Relaxed structures: ZnS

In ZnS, every S atom was replaced by O, Se or Te. Each began in the structure of ZnS, and the atoms and the lattice relaxed within its symmetry.

ZnO (P3m1), relaxed in HSE06:
{"group": "P3m1", "cell": {"a": 3.235, "c": 26.341}, "sites": [["O", "1a", 0, 0, 0.0754], ["O", "1a", 0, 0, 0.2752], ["O", "1a", 0, 0, 0.475], ["O", "1a", 0, 0, 0.7752], ["O", "1b", "1/3", "2/3", 0.1752], ["O", "1b", "1/3", "2/3", 0.575], ["O", "1b", "1/3", "2/3", 0.8753], ["O", "1c", "2/3", "1/3", 0.375], ["O", "1c", "2/3", "1/3", 0.6751], ["O", "1c", "2/3", "1/3", 0.9753], ["Zn", "1a", 0, 0, 0.0002], ["Zn", "1a", 0, 0, 0.2], ["Zn", "1a", 0, 0, 0.3997], ["Zn", "1a", 0, 0, 0.7], ["Zn", "1b", "1/3", "2/3", 0.1002], ["Zn", "1b", "1/3", "2/3", 0.4998], ["Zn", "1b", "1/3", "2/3", 0.8], ["Zn", "1c", "2/3", "1/3", 0.3], ["Zn", "1c", "2/3", "1/3", 0.5999], ["Zn", "1c", "2/3", "1/3", 0.9001]]}

ZnSe (P3m1), relaxed in HSE06:
{"group": "P3m1", "cell": {"a": 4.03, "c": 32.936}, "sites": [["Se", "1a", 0, 0, 0.0749], ["Se", "1a", 0, 0, 0.275], ["Se", "1a", 0, 0, 0.4752], ["Se", "1a", 0, 0, 0.775], ["Se", "1b", "1/3", "2/3", 0.1751], ["Se", "1b", "1/3", "2/3", 0.5751], ["Se", "1b", "1/3", "2/3", 0.875], ["Se", "1c", "2/3", "1/3", 0.3753], ["Se", "1c", "2/3", "1/3", 0.6751], ["Se", "1c", "2/3", "1/3", 0.9749], ["Zn", "1a", 0, 0, 0.2001], ["Zn", "1a", 0, 0, 0.4002], ["Zn", "1a", 0, 0, 0.7001], ["Zn", "1a", 0, 0, 0.9999], ["Zn", "1b", "1/3", "2/3", 0.1], ["Zn", "1b", "1/3", "2/3", 0.5002], ["Zn", "1b", "1/3", "2/3", 0.8], ["Zn", "1c", "2/3", "1/3", 0.3001], ["Zn", "1c", "2/3", "1/3", 0.6001], ["Zn", "1c", "2/3", "1/3", 0.9]]}

ZnSe (P3m1), relaxed in r2SCAN+SOC:
{"group": "P3m1", "cell": {"a": 4.006, "c": 32.731}, "sites": [["Se", "1a", 0, 0, 0.0748], ["Se", "1a", 0, 0, 0.275], ["Se", "1a", 0, 0, 0.4752], ["Se", "1a", 0, 0, 0.775], ["Se", "1b", "1/3", "2/3", 0.1751], ["Se", "1b", "1/3", "2/3", 0.5752], ["Se", "1b", "1/3", "2/3", 0.875], ["Se", "1c", "2/3", "1/3", 0.3753], ["Se", "1c", "2/3", "1/3", 0.6751], ["Se", "1c", "2/3", "1/3", 0.9749], ["Zn", "1a", 0, 0, 0.2001], ["Zn", "1a", 0, 0, 0.4003], ["Zn", "1a", 0, 0, 0.7001], ["Zn", "1a", 0, 0, 0.9999], ["Zn", "1b", "1/3", "2/3", 0.1], ["Zn", "1b", "1/3", "2/3", 0.5002], ["Zn", "1b", "1/3", "2/3", 0.8], ["Zn", "1c", "2/3", "1/3", 0.3002], ["Zn", "1c", "2/3", "1/3", 0.6002], ["Zn", "1c", "2/3", "1/3", 0.8999]]}

ZnTe (P3m1), relaxed in HSE06:
{"group": "P3m1", "cell": {"a": 4.344, "c": 35.516}, "sites": [["Te", "1a", 0, 0, 0.0748], ["Te", "1a", 0, 0, 0.275], ["Te", "1a", 0, 0, 0.4753], ["Te", "1a", 0, 0, 0.775], ["Te", "1b", "1/3", "2/3", 0.1751], ["Te", "1b", "1/3", "2/3", 0.5752], ["Te", "1b", "1/3", "2/3", 0.875], ["Te", "1c", "2/3", "1/3", 0.3753], ["Te", "1c", "2/3", "1/3", 0.6751], ["Te", "1c", "2/3", "1/3", 0.9749], ["Zn", "1a", 0, 0, 0.2001], ["Zn", "1a", 0, 0, 0.4004], ["Zn", "1a", 0, 0, 0.7001], ["Zn", "1a", 0, 0, 0.9999], ["Zn", "1b", "1/3", "2/3", 0.0999], ["Zn", "1b", "1/3", "2/3", 0.5002], ["Zn", "1b", "1/3", "2/3", 0.8], ["Zn", "1c", "2/3", "1/3", 0.3001], ["Zn", "1c", "2/3", "1/3", 0.6002], ["Zn", "1c", "2/3", "1/3", 0.8999]]}

ZnTe (P3m1), relaxed in r2SCAN+SOC:
{"group": "P3m1", "cell": {"a": 4.323, "c": 35.336}, "sites": [["Te", "1a", 0, 0, 0.0747], ["Te", "1a", 0, 0, 0.275], ["Te", "1a", 0, 0, 0.4753], ["Te", "1a", 0, 0, 0.775], ["Te", "1b", "1/3", "2/3", 0.175], ["Te", "1b", "1/3", "2/3", 0.5752], ["Te", "1b", "1/3", "2/3", 0.8749], ["Te", "1c", "2/3", "1/3", 0.3753], ["Te", "1c", "2/3", "1/3", 0.6751], ["Te", "1c", "2/3", "1/3", 0.9748], ["Zn", "1a", 0, 0, 0.2002], ["Zn", "1a", 0, 0, 0.4004], ["Zn", "1a", 0, 0, 0.7001], ["Zn", "1a", 0, 0, 0.9998], ["Zn", "1b", "1/3", "2/3", 0.0999], ["Zn", "1b", "1/3", "2/3", 0.5003], ["Zn", "1b", "1/3", "2/3", 0.8], ["Zn", "1c", "2/3", "1/3", 0.3001], ["Zn", "1c", "2/3", "1/3", 0.6002], ["Zn", "1c", "2/3", "1/3", 0.8999]]}

ZnSe (P3m1), held on the lattice of ZnS, relaxed in HSE06:
{"group": "P3m1", "cell": {"a": 3.836, "c": 31.337}, "sites": [["Se", "1a", 0, 0, 0.0748], ["Se", "1a", 0, 0, 0.275], ["Se", "1a", 0, 0, 0.4753], ["Se", "1a", 0, 0, 0.775], ["Se", "1b", "1/3", "2/3", 0.1751], ["Se", "1b", "1/3", "2/3", 0.5752], ["Se", "1b", "1/3", "2/3", 0.875], ["Se", "1c", "2/3", "1/3", 0.3753], ["Se", "1c", "2/3", "1/3", 0.6751], ["Se", "1c", "2/3", "1/3", 0.9749], ["Zn", "1a", 0, 0, 0.2001], ["Zn", "1a", 0, 0, 0.4003], ["Zn", "1a", 0, 0, 0.7001], ["Zn", "1a", 0, 0, 0.9998], ["Zn", "1b", "1/3", "2/3", 0.1], ["Zn", "1b", "1/3", "2/3", 0.5002], ["Zn", "1b", "1/3", "2/3", 0.8], ["Zn", "1c", "2/3", "1/3", 0.3002], ["Zn", "1c", "2/3", "1/3", 0.6001], ["Zn", "1c", "2/3", "1/3", 0.8999]]}

ZnSe (P3m1), held on the lattice of ZnS, relaxed in r2SCAN+SOC:
{"group": "P3m1", "cell": {"a": 3.81, "c": 31.135}, "sites": [["Se", "1a", 0, 0, 0.0747], ["Se", "1a", 0, 0, 0.275], ["Se", "1a", 0, 0, 0.4753], ["Se", "1a", 0, 0, 0.775], ["Se", "1b", "1/3", "2/3", 0.175], ["Se", "1b", "1/3", "2/3", 0.5752], ["Se", "1b", "1/3", "2/3", 0.8749], ["Se", "1c", "2/3", "1/3", 0.3753], ["Se", "1c", "2/3", "1/3", 0.6751], ["Se", "1c", "2/3", "1/3", 0.9748], ["Zn", "1a", 0, 0, 0.2001], ["Zn", "1a", 0, 0, 0.4004], ["Zn", "1a", 0, 0, 0.7001], ["Zn", "1a", 0, 0, 0.9998], ["Zn", "1b", "1/3", "2/3", 0.0999], ["Zn", "1b", "1/3", "2/3", 0.5003], ["Zn", "1b", "1/3", "2/3", 0.8], ["Zn", "1c", "2/3", "1/3", 0.3002], ["Zn", "1c", "2/3", "1/3", 0.6002], ["Zn", "1c", "2/3", "1/3", 0.8999]]}
